Relaxed structures: LaTi2PdRh

In LaTi2PdRh, every Rh atom was replaced by Co, Ni, Ir or Au. Each began in the structure of LaTi2PdRh, and the atoms and the lattice relaxed within its symmetry.

LaTi2PdRh (I4mm), relaxed in PBEsol (our DFT code):
{"group": "I4mm", "cell": {"a": 4.341, "c": 10.473}, "sites": [["La", "2a", 0, 0, 0.9984], ["Pd", "2a", 0, 0, 0.377], ["Rh", "2a", 0, 0, 0.6309], ["Ti", "4b", 0, 0.5, 0.2469]]}

LaTi2PdRh (I4mm), relaxed in LDA (VASP):
{"group": "I4mm", "cell": {"a": 4.308, "c": 10.35}, "sites": [["La", "2a", 0, 0, 0.9984], ["Pd", "2a", 0, 0, 0.3766], ["Rh", "2a", 0, 0, 0.6309], ["Ti", "4b", 0, 0.5, 0.2471]]}

LaTi2PdRh (I4mm), relaxed in MS-B86bl (VASP):
{"group": "I4mm", "cell": {"a": 4.378, "c": 10.607}, "sites": [["La", "2a", 0, 0, 0.9985], ["Pd", "2a", 0, 0, 0.3774], ["Rh", "2a", 0, 0, 0.63], ["Ti", "4b", 0, 0.5, 0.247]]}

LaTi2PdRh (I4mm), relaxed in HSE06 (our DFT code):
{"group": "I4mm", "cell": {"a": 4.362, "c": 10.641}, "sites": [["La", "2a", 0, 0, 0.998], ["Pd", "2a", 0, 0, 0.3765], ["Rh", "2a", 0, 0, 0.6326], ["Ti", "4b", 0, 0.5, 0.2465]]}

LaTi2PdRh (I4mm), relaxed in vdW-DF-cx (SIESTA):
{"group": "I4mm", "cell": {"a": 4.352, "c": 10.506}, "sites": [["La", "2a", 0, 0, 0.9987], ["Pd", "2a", 0, 0, 0.3769], ["Rh", "2a", 0, 0, 0.6304], ["Ti", "4b", 0, 0.5, 0.247]]}

LaTi2CoPd (I4mm), relaxed in PBEsol (our DFT code):
{"group": "I4mm", "cell": {"a": 4.248, "c": 10.282}, "sites": [["Co", "2a", 0, 0, 0.6334], ["La", "2a", 0, 0, 0.9982], ["Pd", "2a", 0, 0, 0.3866], ["Ti", "4b", 0, 0.5, 0.2409]]}

LaTi2CoPd (I4mm), relaxed in LDA (VASP):
{"group": "I4mm", "cell": {"a": 4.211, "c": 10.15}, "sites": [["Co", "2a", 0, 0, 0.6339], ["La", "2a", 0, 0, 0.9979], ["Pd", "2a", 0, 0, 0.3866], ["Ti", "4b", 0, 0.5, 0.2408]]}

LaTi2CoPd (I4mm), relaxed in MS-B86bl (VASP):
{"group": "I4mm", "cell": {"a": 4.286, "c": 10.403}, "sites": [["Co", "2a", 0, 0, 0.6327], ["La", "2a", 0, 0, 0.9982], ["Pd", "2a", 0, 0, 0.387], ["Ti", "4b", 0, 0.5, 0.241]]}

LaTi2CoPd (I4mm), relaxed in HSE06 (our DFT code):
{"group": "I4mm", "cell": {"a": 4.246, "c": 10.587}, "sites": [["Co", "2a", 0, 0, 0.6358], ["La", "2a", 0, 0, 0.999], ["Pd", "2a", 0, 0, 0.3866], ["Ti", "4b", 0, 0.5, 0.2393]]}

LaTi2CoPd (I4mm), relaxed in vdW-DF-cx (SIESTA):
{"group": "I4mm", "cell": {"a": 4.256, "c": 10.33}, "sites": [["Co", "2a", 0, 0, 0.6331], ["La", "2a", 0, 0, 0.9986], ["Pd", "2a", 0, 0, 0.3863], ["Ti", "4b", 0, 0.5, 0.241]]}

LaTi2NiPd (I4mm), relaxed in PBEsol (our DFT code):
{"group": "I4mm", "cell": {"a": 4.309, "c": 10.162}, "sites": [["La", "2a", 0, 0, 0.9994], ["Ni", "2a", 0, 0, 0.632], ["Pd", "2a", 0, 0, 0.3811], ["Ti", "4b", 0, 0.5, 0.2438]]}

LaTi2NiPd (I4mm), relaxed in LDA (VASP):
{"group": "I4mm", "cell": {"a": 4.28, "c": 9.982}, "sites": [["La", "2a", 0, 0, 0.9992], ["Ni", "2a", 0, 0, 0.6327], ["Pd", "2a", 0, 0, 0.3805], ["Ti", "4b", 0, 0.5, 0.2438]]}

LaTi2NiPd (I4mm), relaxed in MS-B86bl (VASP):
{"group": "I4mm", "cell": {"a": 4.342, "c": 10.321}, "sites": [["La", "2a", 0, 0, 0.9992], ["Ni", "2a", 0, 0, 0.6312], ["Pd", "2a", 0, 0, 0.3816], ["Ti", "4b", 0, 0.5, 0.244]]}

LaTi2NiPd (I4mm), relaxed in HSE06 (our DFT code):
{"group": "I4mm", "cell": {"a": 4.305, "c": 10.51}, "sites": [["La", "2a", 0, 0, 0.9987], ["Ni", "2a", 0, 0, 0.6341], ["Pd", "2a", 0, 0, 0.3816], ["Ti", "4b", 0, 0.5, 0.2428]]}

LaTi2NiPd (I4mm), relaxed in vdW-DF-cx (SIESTA):
{"group": "I4mm", "cell": {"a": 4.31, "c": 10.225}, "sites": [["La", "2a", 0, 0, 0.9997], ["Ni", "2a", 0, 0, 0.6316], ["Pd", "2a", 0, 0, 0.3815], ["Ti", "4b", 0, 0.5, 0.2436]]}

LaTi2PdIr (I4mm), relaxed in PBEsol (our DFT code):
{"group": "I4mm", "cell": {"a": 4.339, "c": 10.538}, "sites": [["Ir", "2a", 0, 0, 0.6293], ["La", "2a", 0, 0, 0.0003], ["Pd", "2a", 0, 0, 0.3777], ["Ti", "4b", 0, 0.5, 0.2464]]}

LaTi2PdIr (I4mm), relaxed in LDA (VASP):
{"group": "I4mm", "cell": {"a": 4.31, "c": 10.427}, "sites": [["Ir", "2a", 0, 0, 0.6292], ["La", "2a", 0, 0, 0.0002], ["Pd", "2a", 0, 0, 0.3769], ["Ti", "4b", 0, 0.5, 0.2469]]}

LaTi2PdIr (I4mm), relaxed in MS-B86bl (VASP):
{"group": "I4mm", "cell": {"a": 4.371, "c": 10.642}, "sites": [["Ir", "2a", 0, 0, 0.6286], ["La", "2a", 0, 0, 0.0007], ["Pd", "2a", 0, 0, 0.3787], ["Ti", "4b", 0, 0.5, 0.246]]}

LaTi2PdIr (I4mm), relaxed in HSE06 (our DFT code):
{"group": "I4mm", "cell": {"a": 4.364, "c": 10.669}, "sites": [["Ir", "2a", 0, 0, 0.6306], ["La", "2a", 0, 0, 0.0012], ["Pd", "2a", 0, 0, 0.3777], ["Ti", "4b", 0, 0.5, 0.2452]]}

LaTi2PdIr (I4mm), relaxed in vdW-DF-cx (SIESTA):
{"group": "I4mm", "cell": {"a": 4.35, "c": 10.549}, "sites": [["Ir", "2a", 0, 0, 0.6293], ["La", "2a", 0, 0, 0.0002], ["Pd", "2a", 0, 0, 0.3777], ["Ti", "4b", 0, 0.5, 0.2464]]}

LaTi2PdAu (I4mm), relaxed in PBEsol (our DFT code):
{"group": "I4mm", "cell": {"a": 4.411, "c": 10.727}, "sites": [["Au", "2a", 0, 0, 0.62], ["La", "2a", 0, 0, 0.0032], ["Pd", "2a", 0, 0, 0.3702], ["Ti", "4b", 0, 0.5, 0.2533]]}

LaTi2PdAu (I4mm), relaxed in LDA (VASP):
{"group": "I4mm", "cell": {"a": 4.378, "c": 10.601}, "sites": [["Au", "2a", 0, 0, 0.6201], ["La", "2a", 0, 0, 0.0029], ["Pd", "2a", 0, 0, 0.3698], ["Ti", "4b", 0, 0.5, 0.2536]]}

LaTi2PdAu (I4mm), relaxed in HSE06 (our DFT code):
{"group": "I4mm", "cell": {"a": 4.459, "c": 10.804}, "sites": [["Au", "2a", 0, 0, 0.6219], ["La", "2a", 0, 0, 0.0044], ["Pd", "2a", 0, 0, 0.3674], ["Ti", "4b", 0, 0.5, 0.2531]]}

LaTi2PdAu (I4mm), relaxed in vdW-DF-cx (SIESTA):
{"group": "I4mm", "cell": {"a": 4.413, "c": 10.79}, "sites": [["Au", "2a", 0, 0, 0.619], ["La", "2a", 0, 0, 0.0032], ["Pd", "2a", 0, 0, 0.3708], ["Ti", "4b", 0, 0.5, 0.2535]]}

LaTi2PdAu (I4mm), held on the lattice of LaTi2PdRh, relaxed in r2SCAN (our DFT code):
{"group": "I4mm", "cell": {"a": 4.376, "c": 10.625}, "sites": [["Au", "2a", 0, 0, 0.6205], ["La", "2a", 0, 0, 0.0029], ["Pd", "2a", 0, 0, 0.37], ["Ti", "4b", 0, 0.5, 0.2533]]}

LaTi2PdAu (I4mm), held on the lattice of LaTi2PdRh, relaxed in PBEsol (our DFT code):
{"group": "I4mm", "cell": {"a": 4.341, "c": 10.473}, "sites": [["Au", "2a", 0, 0, 0.6196], ["La", "2a", 0, 0, 0.0026], ["Pd", "2a", 0, 0, 0.3709], ["Ti", "4b", 0, 0.5, 0.2535]]}

LaTi2PdAu (I4mm), held on the lattice of LaTi2PdRh, relaxed in LDA (VASP):
{"group": "I4mm", "cell": {"a": 4.308, "c": 10.351}, "sites": [["Au", "2a", 0, 0, 0.6197], ["La", "2a", 0, 0, 0.0024], ["Pd", "2a", 0, 0, 0.3705], ["Ti", "4b", 0, 0.5, 0.2537]]}

LaTi2PdAu (I4mm), held on the lattice of LaTi2PdRh, relaxed in MS-B86bl (VASP):
{"group": "I4mm", "cell": {"a": 4.378, "c": 10.608}, "sites": [["Au", "2a", 0, 0, 0.6197], ["La", "2a", 0, 0, 0.003], ["Pd", "2a", 0, 0, 0.3711], ["Ti", "4b", 0, 0.5, 0.2531]]}

LaTi2PdAu (I4mm), held on the lattice of LaTi2PdRh, relaxed in HSE06 (our DFT code):
{"group": "I4mm", "cell": {"a": 4.362, "c": 10.639}, "sites": [["Au", "2a", 0, 0, 0.6204], ["La", "2a", 0, 0, 0.0038], ["Pd", "2a", 0, 0, 0.3692], ["Ti", "4b", 0, 0.5, 0.2533]]}

LaTi2PdAu (I4mm), held on the lattice of LaTi2PdRh, relaxed in vdW-DF-cx (SIESTA):
{"group": "I4mm", "cell": {"a": 4.351, "c": 10.51}, "sites": [["Au", "2a", 0, 0, 0.619], ["La", "2a", 0, 0, 0.0027], ["Pd", "2a", 0, 0, 0.3708], ["Ti", "4b", 0, 0.5, 0.2537]]}
